Relaxed structures: TaIr2

Superlattices of TaIr2 and TaCo2 were built with (100) interfaces. Each has n planes of Ir and then n of Co, and n was varied. Each stands free: its atoms and lattice relaxed, so the two kinds of layer share one in-plane lattice. The two pure crystals are given unstrained, in the same structure.

TaCoIr (Pmmm), 1 + 1 superlattice, relaxed in PBEsol (VASP):
{"group": "Pmmm", "cell": {"a": 3.757, "b": 3.76, "c": 11.717}, "sites": [["Co", "1a", 0, 0, 0], ["Co", "1d", 0.5, 0, 0.5], ["Co", "2s", 0.5, 0, 0.1605], ["Ir", "1f", 0.5, 0.5, 0], ["Ir", "1g", 0, 0.5, 0.5], ["Ir", "2t", 0.5, 0.5, 0.3315], ["Ta", "2q", 0, 0, 0.3413], ["Ta", "2r", 0, 0.5, 0.1513]]}

TaCoIr (Pmma), 2 + 2 superlattice, relaxed in PBEsol (VASP):
{"group": "Pmma", "cell": {"a": 11.767, "b": 3.744, "c": 7.497}, "sites": [["Co", "2e", 0.25, 0, 0.3774], ["Co", "2f", 0.25, 0.5, 0.6152], ["Co", "4j", 0.0886, 0.5, 0.3791], ["Ir", "2e", 0.25, 0, 0.8694], ["Ir", "2f", 0.25, 0.5, 0.1351], ["Ir", "4j", "1/12", 0.5, 0.8676], ["Ta", "4i", 0.0923, 0, 0.138], ["Ta", "4i", 0.0993, 0, 0.61]]}
